Relaxed structures: Al4B2N3As3

In Al4B2N3As3, every As atom was replaced by P or Sb. Each began in the structure of Al4B2N3As3, and the atoms and the lattice relaxed within its symmetry.

Al4B2N3Sb3 (P3m1), held on the lattice of Al4B2N3As3, relaxed in rev-vdW-DF2 (VASP):
{"group": "P3m1", "cell": {"a": 2.978, "c": 21.279}, "sites": [["Al", "1b", "1/3", "2/3", 0.631], ["Al", "1b", "1/3", "2/3", 0.9939], ["Al", "1c", "2/3", "1/3", 0.2361], ["Al", "1c", "2/3", "1/3", 0.7496], ["B", "1b", "1/3", "2/3", 0.4359], ["B", "1c", "2/3", "1/3", 0.5303], ["N", "1b", "1/3", "2/3", 0.5053], ["N", "1b", "1/3", "2/3", 0.7167], ["N", "1c", "2/3", "1/3", 0.5999], ["Sb", "1b", "1/3", "2/3", 0.1206], ["Sb", "1c", "2/3", "1/3", 0.3681], ["Sb", "1c", "2/3", "1/3", 0.8727]]}
